Relaxed structures: Mg2SnO4

In Mg2SnO4, every Mg atom was replaced by Ca, Zn or Cd. Each began in the structure of Mg2SnO4, and the atoms and the lattice relaxed within its symmetry.

Mg2SnO4 (Imma), relaxed in r2SCAN (our DFT code):
{"group": "Imma", "cell": {"a": 6.046, "b": 6.216, "c": 8.596}, "sites": [["Mg", "4d", 0.25, 0.25, 0.75], ["Mg", "4e", 0, 0.25, 0.3629], ["O", "8h", 0, 0.0181, 0.7643], ["O", "8i", 0.2334, 0.25, 0.9963], ["Sn", "4a", 0, 0, 0]]}

Ca2SnO4 (Imma), relaxed in r2SCAN (our DFT code):
{"group": "Imma", "cell": {"a": 6.473, "b": 6.645, "c": 9.523}, "sites": [["Ca", "4b", 0, 0, 0.5], ["Ca", "4e", 0, 0.25, 0.1114], ["O", "8h", 0, 0.0373, 0.7486], ["O", "8i", 0.24, 0.25, 0.5364], ["Sn", "4d", 0.25, 0.25, 0.75]]}

Ca2SnO4 (Imma), relaxed in PBEsol (our DFT code):
{"group": "Imma", "cell": {"a": 6.477, "b": 6.639, "c": 9.457}, "sites": [["Ca", "4a", 0, 0, 0], ["Ca", "4e", 0, 0.25, 0.389], ["O", "8h", 0, 0.0361, 0.7507], ["O", "8i", 0.2386, 0.25, 0.9657], ["Sn", "4d", 0.25, 0.25, 0.75]]}

Ca2SnO4 (Imma), relaxed in rev-vdW-DF2 (CP2K):
{"group": "Imma", "cell": {"a": 6.61, "b": 6.732, "c": 9.555}, "sites": [["Ca", "4a", 0, 0, 0], ["Ca", "4e", 0, 0.25, 0.3892], ["O", "8h", 0, 0.0354, 0.7508], ["O", "8i", 0.2371, 0.25, 0.967], ["Sn", "4d", 0.25, 0.25, 0.75]]}

Zn2SnO4 (Imma), relaxed in r2SCAN (our DFT code):
{"group": "Imma", "cell": {"a": 5.996, "b": 6.236, "c": 8.674}, "sites": [["O", "8h", 0, 0.0168, 0.2348], ["O", "8i", 0.2333, 0.25, 0.0009], ["Sn", "4a", 0, 0, 0], ["Zn", "4c", 0.25, 0.25, 0.25], ["Zn", "4e", 0, 0.25, 0.641]]}

Zn2SnO4 (Imma), relaxed in PBEsol (our DFT code):
{"group": "Imma", "cell": {"a": 5.993, "b": 6.243, "c": 8.672}, "sites": [["O", "8h", 0, 0.0173, 0.2357], ["O", "8i", 0.2348, 0.25, 0.001], ["Sn", "4a", 0, 0, 0], ["Zn", "4c", 0.25, 0.25, 0.25], ["Zn", "4e", 0, 0.25, 0.6419]]}

Zn2SnO4 (Imma), relaxed in rev-vdW-DF2 (CP2K):
{"group": "Imma", "cell": {"a": 6.072, "b": 6.35, "c": 8.799}, "sites": [["O", "8h", 0, 0.0175, 0.2358], ["O", "8i", 0.2347, 0.25, 0.0016], ["Sn", "4a", 0, 0, 0], ["Zn", "4c", 0.25, 0.25, 0.25], ["Zn", "4e", 0, 0.25, 0.6416]]}

Cd2SnO4 (Imma), relaxed in rev-vdW-DF2 (CP2K):
{"group": "Imma", "cell": {"a": 6.493, "b": 6.592, "c": 9.612}, "sites": [["Cd", "4c", 0.25, 0.25, 0.25], ["Cd", "4e", 0, 0.25, 0.6408], ["O", "8h", 0, 0.0115, 0.2155], ["O", "8i", 0.2188, 0.25, 0.001], ["Sn", "4a", 0, 0, 0]]}

Cd2SnO4 (Imma), held on the lattice of Mg2SnO4, relaxed in r2SCAN (our DFT code):
{"group": "Imma", "cell": {"a": 6.046, "b": 6.216, "c": 8.596}, "sites": [["Cd", "4d", 0.25, 0.25, 0.75], ["Cd", "4e", 0, 0.25, 0.3696], ["O", "8h", 0, 0.0092, 0.7734], ["O", "8i", 0.2159, 0.25, 0.002], ["Sn", "4a", 0, 0, 0]]}

Cd2SnO4 (Imma), held on the lattice of Mg2SnO4, relaxed in PBEsol (our DFT code):
{"group": "Imma", "cell": {"a": 6.057, "b": 6.23, "c": 8.618}, "sites": [["Cd", "4d", 0.25, 0.25, 0.75], ["Cd", "4e", 0, 0.25, 0.3682], ["O", "8h", 0, 0.01, 0.7728], ["O", "8i", 0.2175, 0.25, 0.0021], ["Sn", "4a", 0, 0, 0]]}

Cd2SnO4 (Imma), held on the lattice of Mg2SnO4, relaxed in rev-vdW-DF2 (CP2K):
{"group": "Imma", "cell": {"a": 6.128, "b": 6.332, "c": 8.726}, "sites": [["Cd", "4d", 0.25, 0.25, 0.75], ["Cd", "4e", 0, 0.25, 0.3669], ["O", "8h", 0, 0.0109, 0.7738], ["O", "8i", 0.2168, 0.25, 0.0017], ["Sn", "4a", 0, 0, 0]]}
